Relaxed structures: BaTa2O6

One point defect at a time was put into BaTa2O6: O vacancy (2-fold site); Ta vacancy. The perfect cell has 36 atoms. Its lattice was held, and the atoms relaxed.

A neutral O vacancy (2-fold site) in BaTa2O6 (P4/mmm), 36-atom cell, spin-polarized, relaxed in r2SCAN:
{"group": "I4/mmm", "cell": {"a": 7.932, "c": 16.172}, "sites": [["Ba", "8f", 0.25, 0.25, 0.25], ["O", "2a", 0, 0, 0], ["O", "4c", 0, 0.5, 0], ["O", "4d", 0, 0.5, 0.25], ["O", "4e", 0, 0, 0.2543], ["O", "16n", 0, 0.2485, 0.3758], ["O", "16n", 0, 0.249, 0.1295], ["Ta", "4e", 0, 0, 0.1162], ["Ta", "4e", 0, 0, 0.3774], ["Ta", "8g", 0, 0.5, 0.1172]]}

A neutral O vacancy (2-fold site) in BaTa2O6 (P4/mmm), 36-atom cell, spin-polarized, relaxed in PBEsol:
{"group": "I4/mmm", "cell": {"a": 7.92, "c": 16.101}, "sites": [["Ba", "8f", 0.25, 0.25, 0.25], ["O", "2a", 0, 0, 0], ["O", "4c", 0, 0.5, 0], ["O", "4d", 0, 0.5, 0.25], ["O", "4e", 0, 0, 0.2535], ["O", "16n", 0, 0.2484, 0.3751], ["O", "16n", 0, 0.2491, 0.1302], ["Ta", "4e", 0, 0, 0.117], ["Ta", "4e", 0, 0, 0.3765], ["Ta", "8g", 0, 0.5, 0.1179]]}

A neutral Ta vacancy in BaTa2O6 (P4/mmm), 36-atom cell, spin-polarized, relaxed in r2SCAN:
{"group": "I4mm", "cell": {"a": 7.932, "c": 16.172}, "sites": [["Ba", "8c", 0.2396, 0.2396, 0.2556], ["O", "2a", 0, 0, 0.2373], ["O", "2a", 0, 0, 0.495], ["O", "2a", 0, 0, 0.7482], ["O", "2a", 0, 0, 0.9972], ["O", "4b", 0, 0.5, 0.0018], ["O", "4b", 0, 0.5, 0.2464], ["O", "8d", 0, 0.248, 0.6263], ["O", "8d", 0, 0.2482, 0.869], ["O", "8d", 0, 0.2511, 0.1254], ["O", "8d", 0, 0.264, 0.3744], ["Ta", "2a", 0, 0, 0.118], ["Ta", "2a", 0, 0, 0.6296], ["Ta", "2a", 0, 0, 0.8842], ["Ta", "4b", 0, 0.5, 0.1189], ["Ta", "4b", 0, 0.5, 0.3858]]}

A neutral Ta vacancy in BaTa2O6 (P4/mmm), 36-atom cell, spin-polarized, relaxed in PBEsol:
{"group": "I4mm", "cell": {"a": 7.92, "c": 16.101}, "sites": [["Ba", "8c", 0.2405, 0.2405, 0.2554], ["O", "2a", 0, 0, 0.239], ["O", "2a", 0, 0, 0.5017], ["O", "2a", 0, 0, 0.7511], ["O", "2a", 0, 0, 0.9965], ["O", "4b", 0, 0.5, 0.0027], ["O", "4b", 0, 0.5, 0.2471], ["O", "8d", 0, 0.249, 0.6289], ["O", "8d", 0, 0.2495, 0.8699], ["O", "8d", 0, 0.2503, 0.1267], ["O", "8d", 0, 0.2631, 0.3691], ["Ta", "2a", 0, 0, 0.1152], ["Ta", "2a", 0, 0, 0.6223], ["Ta", "2a", 0, 0, 0.8795], ["Ta", "4b", 0, 0.5, 0.1208], ["Ta", "4b", 0, 0.5, 0.386]]}
